Relaxed structures: Cd2Hg2ZnSe5

Biaxial strain was applied to Cd2Hg2ZnSe5 in the (10-10) plane. Positive strain is tensile. Indices refer to the conventional cell of the ordered crystal (R3m). The atoms and the rest of the lattice relaxed, so that the only stress is the imposed one.

Cd2Hg2ZnSe5 (R3m), relaxed in BEEF-vdW (VASP):
{"group": "R3m", "cell": {"a": 4.375, "c": 53.851}, "sites": [["Cd", "3a", 0, 0, 0.3985], ["Cd", "3a", 0, 0, 0.9973], ["Hg", "3a", 0, 0, 0.2026], ["Hg", "3a", 0, 0, 0.7999], ["Se", "3a", 0, 0, 0.152], ["Se", "3a", 0, 0, 0.3483], ["Se", "3a", 0, 0, 0.5544], ["Se", "3a", 0, 0, 0.7493], ["Se", "3a", 0, 0, 0.947], ["Zn", "3a", 0, 0, 0.6007]]}

Cd2Hg2ZnSe5 (R3m), relaxed in HSE06 (our DFT code):
{"group": "R3m", "cell": {"a": 4.289, "c": 52.697}, "sites": [["Cd", "3a", 0, 0, 0.3989], ["Cd", "3a", 0, 0, 0.9974], ["Hg", "3a", 0, 0, 0.2023], ["Hg", "3a", 0, 0, 0.8003], ["Se", "3a", 0, 0, 0.1519], ["Se", "3a", 0, 0, 0.3485], ["Se", "3a", 0, 0, 0.5536], ["Se", "3a", 0, 0, 0.7498], ["Se", "3a", 0, 0, 0.9469], ["Zn", "3a", 0, 0, 0.6004]]}

Cd2Hg2ZnSe5 (R3m), relaxed in r2SCAN0 (our DFT code):
{"group": "R3m", "cell": {"a": 4.259, "c": 52.416}, "sites": [["Cd", "3a", 0, 0, 0.3989], ["Cd", "3a", 0, 0, 0.9973], ["Hg", "3a", 0, 0, 0.2023], ["Hg", "3a", 0, 0, 0.8003], ["Se", "3a", 0, 0, 0.152], ["Se", "3a", 0, 0, 0.3485], ["Se", "3a", 0, 0, 0.5537], ["Se", "3a", 0, 0, 0.7499], ["Se", "3a", 0, 0, 0.9468], ["Zn", "3a", 0, 0, 0.6004]]}

Cd2Hg2ZnSe5 (R3m), -1.2% biaxial strain in the (10-10) plane, relaxed in r2SCAN (our DFT code):
{"group": "Cm", "cell": {"a": 7.513, "b": 4.228, "c": 17.562, "beta": 98.89}, "sites": [["Cd", "2a", 0.0013, 0, 0.008], ["Cd", "2a", 0.0999, 0.5, 0.8035], ["Hg", "2a", 0.1976, 0, 0.599], ["Hg", "2a", 0.2947, 0.5, 0.3919], ["Se", "2a", 0.0554, 0, 0.1603], ["Se", "2a", 0.1529, 0.5, 0.9554], ["Se", "2a", 0.2518, 0, 0.7517], ["Se", "2a", 0.3491, 0.5, 0.5443], ["Se", "2a", 0.4466, 0, 0.3381], ["Zn", "2a", 0.4007, 0, 0.1977]]}

Cd2Hg2ZnSe5 (R3m), -1.2% biaxial strain in the (10-10) plane, relaxed in PBEsol (our DFT code):
{"group": "Cm", "cell": {"a": 7.459, "b": 4.198, "c": 17.409, "beta": 98.9}, "sites": [["Cd", "2a", 0.0013, 0, 0.008], ["Cd", "2a", 0.0998, 0.5, 0.8036], ["Hg", "2a", 0.1977, 0, 0.5989], ["Hg", "2a", 0.295, 0.5, 0.3918], ["Se", "2a", 0.0554, 0, 0.1604], ["Se", "2a", 0.1529, 0.5, 0.9556], ["Se", "2a", 0.2517, 0, 0.7518], ["Se", "2a", 0.3492, 0.5, 0.5444], ["Se", "2a", 0.4469, 0, 0.3383], ["Zn", "2a", 0.4002, 0, 0.1971]]}

Cd2Hg2ZnSe5 (R3m), -1.2% biaxial strain in the (10-10) plane, relaxed in HSE06 (our DFT code):
{"group": "Cm", "cell": {"a": 7.522, "b": 4.238, "c": 17.562, "beta": 98.85}, "sites": [["Cd", "2a", 0.0013, 0, 0.0075], ["Cd", "2a", 0.0997, 0.5, 0.8029], ["Hg", "2a", 0.1975, 0, 0.5985], ["Hg", "2a", 0.2953, 0.5, 0.3924], ["Se", "2a", 0.055, 0, 0.16], ["Se", "2a", 0.1528, 0.5, 0.9551], ["Se", "2a", 0.2515, 0, 0.7512], ["Se", "2a", 0.3491, 0.5, 0.5448], ["Se", "2a", 0.4473, 0, 0.3395], ["Zn", "2a", 0.4006, 0, 0.1982]]}

Cd2Hg2ZnSe5 (R3m), -1.2% biaxial strain in the (10-10) plane, relaxed in r2SCAN0 (our DFT code):
{"group": "Cm", "cell": {"a": 7.474, "b": 4.208, "c": 17.469, "beta": 98.86}, "sites": [["Cd", "2a", 0.0014, 0, 0.0078], ["Cd", "2a", 0.0998, 0.5, 0.8029], ["Hg", "2a", 0.1973, 0, 0.5985], ["Hg", "2a", 0.2949, 0.5, 0.3923], ["Se", "2a", 0.0553, 0, 0.1603], ["Se", "2a", 0.1529, 0.5, 0.955], ["Se", "2a", 0.2517, 0, 0.751], ["Se", "2a", 0.3491, 0.5, 0.5446], ["Se", "2a", 0.4471, 0, 0.3393], ["Zn", "2a", 0.4006, 0, 0.1982]]}

Cd2Hg2ZnSe5 (R3m), -1.2% biaxial strain in the (10-10) plane, relaxed in LDA (SIESTA):
{"group": "Cm", "cell": {"a": 7.43, "b": 4.174, "c": 17.31, "beta": 99.0}, "sites": [["Cd", "2a", 0.0013, 0, 0.0077], ["Cd", "2a", 0.1001, 0.5, 0.8043], ["Hg", "2a", 0.1975, 0, 0.5997], ["Hg", "2a", 0.295, 0.5, 0.3911], ["Se", "2a", 0.0554, 0, 0.1601], ["Se", "2a", 0.1533, 0.5, 0.9561], ["Se", "2a", 0.2523, 0, 0.7529], ["Se", "2a", 0.3489, 0.5, 0.5444], ["Se", "2a", 0.4472, 0, 0.3381], ["Zn", "2a", 0.399, 0, 0.1958]]}

Cd2Hg2ZnSe5 (R3m), +1.2% biaxial strain in the (10-10) plane, relaxed in r2SCAN (our DFT code):
{"group": "Cm", "cell": {"a": 7.316, "b": 4.331, "c": 17.911, "beta": 97.13}, "sites": [["Cd", "2a", 0.3971, 0, 0.1956], ["Cd", "2a", 0.4955, 0.5, 0.9911], ["Hg", "2a", 0.2003, 0, 0.6067], ["Hg", "2a", 0.2982, 0.5, 0.3999], ["Se", "2a", 0.0553, 0.5, 0.6629], ["Se", "2a", 0.1532, 0, 0.4567], ["Se", "2a", 0.2507, 0.5, 0.2494], ["Se", "2a", 0.3494, 0, 0.0457], ["Se", "2a", 0.4486, 0.5, 0.8409], ["Zn", "2a", 0.1017, 0.5, 0.8012]]}

Cd2Hg2ZnSe5 (R3m), +1.2% biaxial strain in the (10-10) plane, relaxed in PBEsol (our DFT code):
{"group": "Cm", "cell": {"a": 7.261, "b": 4.3, "c": 17.754, "beta": 97.12}, "sites": [["Cd", "2a", 0.397, 0, 0.1955], ["Cd", "2a", 0.4955, 0.5, 0.9912], ["Hg", "2a", 0.2006, 0, 0.6068], ["Hg", "2a", 0.2982, 0.5, 0.3999], ["Se", "2a", 0.0553, 0.5, 0.6625], ["Se", "2a", 0.1532, 0, 0.4565], ["Se", "2a", 0.2507, 0.5, 0.2494], ["Se", "2a", 0.3494, 0, 0.0456], ["Se", "2a", 0.4486, 0.5, 0.8409], ["Zn", "2a", 0.1014, 0.5, 0.8016]]}

Cd2Hg2ZnSe5 (R3m), +1.2% biaxial strain in the (10-10) plane, relaxed in HSE06 (our DFT code):
{"group": "Cm", "cell": {"a": 7.341, "b": 4.341, "c": 17.916, "beta": 97.2}, "sites": [["Cd", "2a", 0.0038, 0, 0.0082], ["Cd", "2a", 0.1025, 0.5, 0.8037], ["Hg", "2a", 0.2022, 0, 0.5995], ["Hg", "2a", 0.2999, 0.5, 0.3936], ["Se", "2a", 0.0511, 0, 0.1588], ["Se", "2a", 0.1503, 0.5, 0.954], ["Se", "2a", 0.2491, 0, 0.75], ["Se", "2a", 0.3475, 0.5, 0.544], ["Se", "2a", 0.4453, 0, 0.3388], ["Zn", "2a", 0.3983, 0, 0.1993]]}

Cd2Hg2ZnSe5 (R3m), +1.2% biaxial strain in the (10-10) plane, relaxed in r2SCAN0 (our DFT code):
{"group": "Cm", "cell": {"a": 7.284, "b": 4.31, "c": 17.818, "beta": 97.15}, "sites": [["Cd", "2a", 0.3975, 0, 0.1962], ["Cd", "2a", 0.4959, 0.5, 0.9914], ["Hg", "2a", 0.1998, 0, 0.6063], ["Hg", "2a", 0.2978, 0.5, 0.4004], ["Se", "2a", 0.0547, 0.5, 0.6615], ["Se", "2a", 0.1527, 0, 0.4563], ["Se", "2a", 0.2512, 0.5, 0.2502], ["Se", "2a", 0.3498, 0, 0.0461], ["Se", "2a", 0.4489, 0.5, 0.8409], ["Zn", "2a", 0.1016, 0.5, 0.8006]]}

Cd2Hg2ZnSe5 (R3m), +1.2% biaxial strain in the (10-10) plane, relaxed in LDA (SIESTA):
{"group": "Cm", "cell": {"a": 7.202, "b": 4.276, "c": 17.643, "beta": 96.97}, "sites": [["Cd", "2a", 0.3958, 0, 0.1945], ["Cd", "2a", 0.4955, 0.5, 0.9913], ["Hg", "2a", 0.201, 0, 0.6073], ["Hg", "2a", 0.2979, 0.5, 0.399], ["Se", "2a", 0.0561, 0.5, 0.663], ["Se", "2a", 0.1536, 0, 0.4567], ["Se", "2a", 0.2498, 0.5, 0.2486], ["Se", "2a", 0.3493, 0, 0.0452], ["Se", "2a", 0.4493, 0.5, 0.8413], ["Zn", "2a", 0.1017, 0.5, 0.803]]}

Cd2Hg2ZnSe5 (R3m), +2.4% biaxial strain in the (10-10) plane, relaxed in r2SCAN (our DFT code):
{"group": "Cm", "cell": {"a": 7.222, "b": 4.382, "c": 18.088, "beta": 96.25}, "sites": [["Cd", "2a", 0.3954, 0, 0.1952], ["Cd", "2a", 0.4939, 0.5, 0.9908], ["Hg", "2a", 0.1985, 0, 0.6062], ["Hg", "2a", 0.2963, 0.5, 0.3994], ["Se", "2a", 0.0567, 0.5, 0.6632], ["Se", "2a", 0.1543, 0, 0.4571], ["Se", "2a", 0.2517, 0.5, 0.2499], ["Se", "2a", 0.3503, 0, 0.0462], ["Se", "2a", 0.4503, 0.5, 0.8414], ["Zn", "2a", 0.1026, 0.5, 0.8007]]}

Cd2Hg2ZnSe5 (R3m), +2.4% biaxial strain in the (10-10) plane, relaxed in PBEsol (our DFT code):
{"group": "Cm", "cell": {"a": 7.167, "b": 4.351, "c": 17.928, "beta": 96.21}, "sites": [["Cd", "2a", 0.006, 0, 0.0091], ["Cd", "2a", 0.1046, 0.5, 0.8048], ["Hg", "2a", 0.2035, 0, 0.6005], ["Hg", "2a", 0.3009, 0.5, 0.3938], ["Se", "2a", 0.0499, 0, 0.1586], ["Se", "2a", 0.1498, 0.5, 0.9539], ["Se", "2a", 0.2484, 0, 0.75], ["Se", "2a", 0.3457, 0.5, 0.5431], ["Se", "2a", 0.4433, 0, 0.3372], ["Zn", "2a", 0.398, 0, 0.1989]]}

Cd2Hg2ZnSe5 (R3m), +2.4% biaxial strain in the (10-10) plane, relaxed in BEEF-vdW (VASP):
{"group": "Cm", "cell": {"a": 7.396, "b": 4.48, "c": 18.491, "beta": 96.38}, "sites": [["Cd", "2a", 0.3956, 0, 0.1946], ["Cd", "2a", 0.4943, 0.5, 0.9912], ["Hg", "2a", 0.1994, 0, 0.6068], ["Hg", "2a", 0.2965, 0.5, 0.3988], ["Se", "2a", 0.057, 0.5, 0.664], ["Se", "2a", 0.1542, 0, 0.4569], ["Se", "2a", 0.2512, 0.5, 0.2486], ["Se", "2a", 0.35, 0, 0.0457], ["Se", "2a", 0.4493, 0.5, 0.842], ["Zn", "2a", 0.1024, 0.5, 0.8014]]}

Cd2Hg2ZnSe5 (R3m), +2.4% biaxial strain in the (10-10) plane, relaxed in HSE06 (our DFT code):
{"group": "Cm", "cell": {"a": 7.255, "b": 4.392, "c": 18.096, "beta": 96.41}, "sites": [["Cd", "2a", 0.396, 0, 0.1961], ["Cd", "2a", 0.4947, 0.5, 0.9916], ["Hg", "2a", 0.1982, 0, 0.6058], ["Hg", "2a", 0.2962, 0.5, 0.4002], ["Se", "2a", 0.0558, 0.5, 0.6614], ["Se", "2a", 0.1535, 0, 0.4563], ["Se", "2a", 0.2518, 0.5, 0.2504], ["Se", "2a", 0.3506, 0, 0.0465], ["Se", "2a", 0.4505, 0.5, 0.8417], ["Zn", "2a", 0.1027, 0.5, 0.8]]}

Cd2Hg2ZnSe5 (R3m), +2.4% biaxial strain in the (10-10) plane, relaxed in r2SCAN0 (our DFT code):
{"group": "Cm", "cell": {"a": 7.194, "b": 4.362, "c": 17.994, "beta": 96.27}, "sites": [["Cd", "2a", 0.3961, 0, 0.196], ["Cd", "2a", 0.4946, 0.5, 0.9911], ["Hg", "2a", 0.1974, 0, 0.6057], ["Hg", "2a", 0.2954, 0.5, 0.4001], ["Se", "2a", 0.0558, 0.5, 0.6618], ["Se", "2a", 0.1535, 0, 0.4566], ["Se", "2a", 0.2523, 0.5, 0.2507], ["Se", "2a", 0.3509, 0, 0.0466], ["Se", "2a", 0.451, 0.5, 0.8414], ["Zn", "2a", 0.103, 0.5, 0.8]]}

Cd2Hg2ZnSe5 (R3m), +2.4% biaxial strain in the (10-10) plane, relaxed in LDA (SIESTA):
{"group": "Cm", "cell": {"a": 7.092, "b": 4.326, "c": 17.811, "beta": 95.94}, "sites": [["Cd", "2a", 0.3938, 0, 0.1942], ["Cd", "2a", 0.494, 0.5, 0.991], ["Hg", "2a", 0.1984, 0, 0.6065], ["Hg", "2a", 0.2966, 0.5, 0.3985], ["Se", "2a", 0.0572, 0.5, 0.6633], ["Se", "2a", 0.1554, 0, 0.457], ["Se", "2a", 0.2506, 0.5, 0.2492], ["Se", "2a", 0.3507, 0, 0.0459], ["Se", "2a", 0.4515, 0.5, 0.8421], ["Zn", "2a", 0.1019, 0.5, 0.8024]]}

Cd2Hg2ZnSe5 (R3m), +2.4% biaxial strain in the (10-10) plane, other dimensions held, relaxed in r2SCAN (our DFT code):
{"group": "Cm", "cell": {"a": 7.413, "b": 4.382, "c": 18.153, "beta": 97.82}, "sites": [["Cd", "2a", 0.3966, 0, 0.1959], ["Cd", "2a", 0.4957, 0.5, 0.9915], ["Hg", "2a", 0.1994, 0, 0.6068], ["Hg", "2a", 0.2977, 0.5, 0.4002], ["Se", "2a", 0.055, 0.5, 0.6624], ["Se", "2a", 0.1533, 0, 0.4564], ["Se", "2a", 0.2509, 0.5, 0.2494], ["Se", "2a", 0.3502, 0, 0.0457], ["Se", "2a", 0.4491, 0.5, 0.8411], ["Zn", "2a", 0.102, 0.5, 0.8006]]}

Cd2Hg2ZnSe5 (R3m), +2.4% biaxial strain in the (10-10) plane, other dimensions held, relaxed in PBEsol (our DFT code):
{"group": "Cm", "cell": {"a": 7.359, "b": 4.351, "c": 17.996, "beta": 97.83}, "sites": [["Cd", "2a", 0.3965, 0, 0.1959], ["Cd", "2a", 0.4958, 0.5, 0.9917], ["Hg", "2a", 0.1999, 0, 0.6068], ["Hg", "2a", 0.2975, 0.5, 0.4002], ["Se", "2a", 0.0552, 0.5, 0.6619], ["Se", "2a", 0.1531, 0, 0.4563], ["Se", "2a", 0.2509, 0.5, 0.2495], ["Se", "2a", 0.3502, 0, 0.0457], ["Se", "2a", 0.4492, 0.5, 0.8412], ["Zn", "2a", 0.1018, 0.5, 0.8009]]}

Cd2Hg2ZnSe5 (R3m), +2.4% biaxial strain in the (10-10) plane, other dimensions held, relaxed in HSE06 (our DFT code):
{"group": "Cm", "cell": {"a": 7.43, "b": 4.392, "c": 18.156, "beta": 97.84}, "sites": [["Cd", "2a", 0.3969, 0, 0.1967], ["Cd", "2a", 0.4962, 0.5, 0.9922], ["Hg", "2a", 0.1991, 0, 0.6063], ["Hg", "2a", 0.2973, 0.5, 0.4008], ["Se", "2a", 0.0545, 0.5, 0.6607], ["Se", "2a", 0.1525, 0, 0.4557], ["Se", "2a", 0.251, 0.5, 0.25], ["Se", "2a", 0.3505, 0, 0.0462], ["Se", "2a", 0.4497, 0.5, 0.8415], ["Zn", "2a", 0.1024, 0.5, 0.8]]}

Cd2Hg2ZnSe5 (R3m), +2.4% biaxial strain in the (10-10) plane, other dimensions held, relaxed in r2SCAN0 (our DFT code):
{"group": "Cm", "cell": {"a": 7.377, "b": 4.362, "c": 18.059, "beta": 97.83}, "sites": [["Cd", "2a", 0.397, 0, 0.1966], ["Cd", "2a", 0.4964, 0.5, 0.9918], ["Hg", "2a", 0.1985, 0, 0.6063], ["Hg", "2a", 0.2966, 0.5, 0.4007], ["Se", "2a", 0.0544, 0.5, 0.6609], ["Se", "2a", 0.1524, 0, 0.456], ["Se", "2a", 0.2514, 0.5, 0.2503], ["Se", "2a", 0.3509, 0, 0.0462], ["Se", "2a", 0.45, 0.5, 0.8411], ["Zn", "2a", 0.1026, 0.5, 0.7999]]}

Cd2Hg2ZnSe5 (R3m), +2.4% biaxial strain in the (10-10) plane, other dimensions held, relaxed in LDA (SIESTA):
{"group": "Cm", "cell": {"a": 7.318, "b": 4.326, "c": 17.888, "beta": 97.84}, "sites": [["Cd", "2a", 0.3966, 0, 0.195], ["Cd", "2a", 0.4964, 0.5, 0.9919], ["Hg", "2a", 0.1987, 0, 0.6072], ["Hg", "2a", 0.2969, 0.5, 0.3995], ["Se", "2a", 0.0545, 0.5, 0.662], ["Se", "2a", 0.1532, 0, 0.4563], ["Se", "2a", 0.2512, 0.5, 0.2488], ["Se", "2a", 0.3508, 0, 0.0454], ["Se", "2a", 0.45, 0.5, 0.8417], ["Zn", "2a", 0.1017, 0.5, 0.8022]]}
